Cubic Pt3ZrO from first principles

This crystal was modelled from Hf3ZrO (Pm-3m) by replacing Hf by Ti, then replacing Ti by Pt.

Method
Structure relaxed by r2SCAN in the program VASP. Relaxed separately: PBEsol (VASP), the machine-learned potential MACE-MPA-0 and rMS-RPBEl (VASP).

Computing times, on virtual CPUs of a shared Intel Xeon server
Method | k-points | One run
r2SCAN (VASP) | 9×9×9 | 69 s on 1 CPU
PBEsol (VASP) | 9×9×9 | 35 s on 1 CPU
rMS-RPBEl (VASP) | 9×9×9 | 1.7 min on 1 CPU
r2SCAN+rVV10 (VASP) | 9×9×9 | 1.8 min on 1 CPU
HSE06 (VASP) | 8×8×8 | 19 min on 16 CPUs
MACE-MPA-0 | n/a | under 1 s on 1 CPU
One run is the wall time to compute the 5-atom cell from scratch, at fixed geometry with those k-points, plus any analysis of its bands, orbitals and charges, which differs between methods. HSE06 (VASP) takes its exact exchange from every second k-point along each axis.

A machine-learned potential finds that this structure, once disturbed, distorts and gains at least 802 meV per atom. rMS-RPBEl is a regularised meta-GGA “made simple”, meant for molecules on metals.

Structure
Cubic, Pm-3m (No. 221), with a = 4.292 Å
O 1b (1/2, 1/2, 1/2)
Zr 1a (0, 0, 0)
Pt 3c (0, 1/2, 1/2)

Stability
At 0 K, PBEsol finds it unstable, with imaginary vibration at the zone centre (down to 84i cm⁻¹).

Properties
Formation energy (eV/atom): r2SCAN gives −0.151, PBEsol gives −0.116, MACE-MPA-0 gives −0.191, rMS-RPBEl gives 0.027
Volume per atom (Å³): r2SCAN gives 15.81, PBEsol gives 15.45, MACE-MPA-0 gives 15.98, rMS-RPBEl gives 15.69
Bulk modulus (GPa): r2SCAN gives 193, PBEsol gives 202, MACE-MPA-0 gives 233
Shear modulus (GPa): r2SCAN gives 27, PBEsol gives 27, MACE-MPA-0 gives 43
Highest TO phonon at Γ (cm⁻¹): PBEsol gives 435, MACE-MPA-0 gives 282

It has no band gap in r2SCAN. It has none in HSE06 either. Local-orbital vdW-DF2 in the program SIESTA disagrees on the volume per atom, giving 17.73 Å³.